Trigonal KAg2InCl6 from first principles

This crystal was derived from K3InCl6 (R-3) by replacing 66.7% of the K by Cs in an ordered pattern, then replacing Cs by Ag.

We optimised the atoms and lattice with plane-wave r2SCAN in our DFT code, keeping the symmetry. We then ran the hybrid HSE06 (our DFT code) on the result. For comparison we relaxed it with PBEsol (our DFT code) and the machine-learned potential PET-OMAD-S+D3(BJ).

Computing times, on virtual CPUs of a shared AMD EPYC server
Method | k-points | One run
r2SCAN (our DFT code) | 4×4×4 | 52 s on 1 CPU
PBEsol (our DFT code) | 4×4×4 | 30 s on 1 CPU
r2SCAN+D3(BJ) (GPAW) | 4×4×4 | not given
MGGAC (VASP) | 4×4×4 | not given
TPSSh (VASP) | 2×2×2 | not given
HSE06 (our DFT code) | 2×2×2 | 45 s on 1 CPU
HSE06+BSE (VASP) | 4×4×4 | not given
PET-OMAD-S+D3(BJ) | n/a | under 1 s on 1 CPU
One run is the wall time to compute the 10-atom cell from scratch, at fixed geometry with those k-points, plus any analysis of its bands, orbitals and charges, which differs between methods. The time of a method with +BSE in its name includes its semilocal bands and screening, but not the run whose gap it borrows.

An atom moved by 1.7 Å as the cell relaxed, so its bonds may not be those that it was built with. The cell's proportions changed by 40% as it relaxed.

Trigonal, R-3 (No. 148, hexagonal axes), with a = 6.771 Å, c = 21.836 Å
Cl 18f (0.0319, 0.3534, 0.1001)
K 3a (0, 0, 0)
Ag 6c (0, 0, 0.1774)
In 3b (0, 0, 1/2)

In has 6 Cl at 2.54 Å.

At 0 K, r2SCAN finds no imaginary vibration at the zone centre.

Band gap (eV): r2SCAN gives 2.92, HSE06 gives 3.89, PBEsol gives 2.27
Formation energy (eV/atom): r2SCAN gives −1.282, PBEsol gives −1.067, PET-OMAD-S+D3(BJ) gives −1.078
Volume per atom (Å³): r2SCAN gives 28.90, PBEsol gives 28.17, PET-OMAD-S+D3(BJ) gives 26.10
Mean static permittivity: r2SCAN gives 6.1, PBEsol gives 6.7
Bulk modulus (GPa): PBEsol gives 17, PET-OMAD-S+D3(BJ) gives 20
Harmonic-mean electron mass (m_e): r2SCAN gives 0.600, PBEsol gives 0.556
Mean electronic permittivity: r2SCAN gives 2.84, PBEsol gives 3.11
Shear modulus (GPa): PBEsol gives 7, PET-OMAD-S+D3(BJ) gives 9
Debye temperature from elasticity (K): PBEsol gives 153, PET-OMAD-S+D3(BJ) gives 170

In r2SCAN the gap is nearly direct; the valence edge is mainly Ag d and Cl p. Excitons were added by the Bethe-Salpeter equation (HSE06+BSE, in VASP), on r2SCAN bands moved rigidly to the gap of HSE06. In tests, such excitons' binding energies lay 10 to 90% above those of published calculations. The ions are held still. In a polar crystal their screening weakens the real binding, at times severalfold if it is well under 1 eV. The equation's k-mesh and limited bands can put its refractive index 5% off, or 10% near the absorption edge. HSE06's gap is often 1 to 3 eV too narrow in a wide-gap crystal, and about 1 eV in a thin film, which puts the excitons too low by as much, and an index up to 15% too high. In HSE06+BSE, the lowest direct exciton's binding energy is 1.12 eV and the mean refractive index at 589 nm is 1.85. The binding energy counts from the smallest direct gap, and that exciton is dark or weak.